Relaxed structures: CaC2

In CaC2, every Ca atom was replaced by Mg, Sr or Ba. Each began in the structure of CaC2, and the atoms and the lattice relaxed within its symmetry.

CaC2 (C2/m), relaxed in LDA (Quantum ESPRESSO):
{"group": "C2/m", "cell": {"a": 6.958, "b": 3.719, "c": 7.274, "beta": 106.85}, "sites": [["C", "4i", 0.0494, 0.5, 0.9404], ["C", "4i", 0.0809, 0, 0.566], ["Ca", "4i", 0.1985, 0, 0.2466]]}

CaC2 (C2/m), relaxed in vdW-DF3-opt1 (Quantum ESPRESSO):
{"group": "C2/m", "cell": {"a": 7.068, "b": 3.772, "c": 7.347, "beta": 106.94}, "sites": [["C", "4i", 0.0493, 0.5, 0.941], ["C", "4i", 0.0805, 0, 0.5655], ["Ca", "4i", 0.2006, 0, 0.2465]]}

CaC2 (C2/m), relaxed in r2SCAN+D3(BJ)-ATM (our DFT code):
{"group": "C2/m", "cell": {"a": 7.146, "b": 3.805, "c": 7.365, "beta": 107.03}, "sites": [["C", "4i", 0.0488, 0.5, 0.9421], ["C", "4i", 0.0795, 0, 0.5643], ["Ca", "4i", 0.2025, 0, 0.2464]]}

CaC2 (C2/m), relaxed in optB88-vdW (SIESTA):
{"group": "C2/m", "cell": {"a": 7.187, "b": 3.817, "c": 7.401, "beta": 106.96}, "sites": [["C", "4i", 0.051, 0.5, 0.9414], ["C", "4i", 0.0817, 0, 0.5658], ["Ca", "4i", 0.2012, 0, 0.2463]]}

MgC2 (C2/m), relaxed in r2SCAN (our DFT code):
{"group": "C2/m", "cell": {"a": 6.569, "b": 3.436, "c": 6.686, "beta": 105.6}, "sites": [["C", "4i", 0.0572, 0.5, 0.9392], ["C", "4i", 0.0865, 0, 0.5676], ["Mg", "4i", 0.2088, 0, 0.2458]]}

MgC2 (C2/m), relaxed in vdW-DF3-opt1 (Quantum ESPRESSO):
{"group": "C2/m", "cell": {"a": 6.526, "b": 3.409, "c": 6.667, "beta": 105.62}, "sites": [["C", "4i", 0.0579, 0.5, 0.9383], ["C", "4i", 0.0878, 0, 0.5684], ["Mg", "4i", 0.2068, 0, 0.2459]]}

SrC2 (C2/m), relaxed in r2SCAN (our DFT code):
{"group": "C2/m", "cell": {"a": 7.617, "b": 4.093, "c": 7.815, "beta": 107.69}, "sites": [["C", "4i", 0.0432, 0.5, 0.9435], ["C", "4i", 0.0756, 0, 0.5607], ["Sr", "4i", 0.2057, 0, 0.2474]]}

SrC2 (C2/m), relaxed in vdW-DF3-opt1 (Quantum ESPRESSO):
{"group": "C2/m", "cell": {"a": 7.507, "b": 4.038, "c": 7.763, "beta": 107.58}, "sites": [["C", "4i", 0.0435, 0.5, 0.942], ["C", "4i", 0.0768, 0, 0.5621], ["Sr", "4i", 0.2035, 0, 0.2475]]}

BaC2 (C2/m), relaxed in r2SCAN (our DFT code):
{"group": "C2/m", "cell": {"a": 8.088, "b": 4.401, "c": 8.304, "beta": 108.23}, "sites": [["Ba", "4i", 0.2105, 0, 0.2494], ["C", "4i", 0.0346, 0.5, 0.9421], ["C", "4i", 0.0726, 0, 0.5565]]}

BaC2 (C2/m), relaxed in vdW-DF3-opt1 (Quantum ESPRESSO):
{"group": "C2/m", "cell": {"a": 7.975, "b": 4.345, "c": 8.243, "beta": 108.08}, "sites": [["Ba", "4i", 0.2086, 0, 0.2496], ["C", "4i", 0.0339, 0.5, 0.9401], ["C", "4i", 0.0739, 0, 0.5576]]}

BaC2 (C2/m), relaxed in r2SCAN+D3(BJ)-ATM (our DFT code):
{"group": "C2/m", "cell": {"a": 8.064, "b": 4.384, "c": 8.276, "beta": 108.24}, "sites": [["Ba", "4i", 0.2099, 0, 0.2493], ["C", "4i", 0.0352, 0.5, 0.9423], ["C", "4i", 0.0728, 0, 0.5567]]}

BaC2 (C2/m), relaxed in optB88-vdW (SIESTA):
{"group": "C2/m", "cell": {"a": 8.081, "b": 4.377, "c": 8.294, "beta": 108.15}, "sites": [["Ba", "4i", 0.2064, 0, 0.2482], ["C", "4i", 0.0393, 0.5, 0.9428], ["C", "4i", 0.0744, 0, 0.5594]]}

BaC2 (C2/m), held on the lattice of CaC2, relaxed in LDA (Quantum ESPRESSO) (doubtful: a control may not isolate what it is meant to, or may not be quite as described):
{"group": "C2/m", "cell": {"a": 6.956, "b": 3.719, "c": 7.276, "beta": 106.84}, "sites": [["Ba", "4i", 0.2323, 0, 0.2505], ["C", "4i", 0.0345, 0, 0.5883], ["C", "4i", 0.0918, 0.5, 0.0112]]}

BaC2 (C2/m), held on the lattice of CaC2, relaxed in vdW-DF3-opt1 (Quantum ESPRESSO) (doubtful: a control may not isolate what it is meant to, or may not be quite as described):
{"group": "C2/m", "cell": {"a": 7.069, "b": 3.772, "c": 7.346, "beta": 106.94}, "sites": [["Ba", "4i", 0.2272, 0, 0.2497], ["C", "4i", 0.0392, 0, 0.5875], ["C", "4i", 0.0902, 0.5, 0.0074]]}
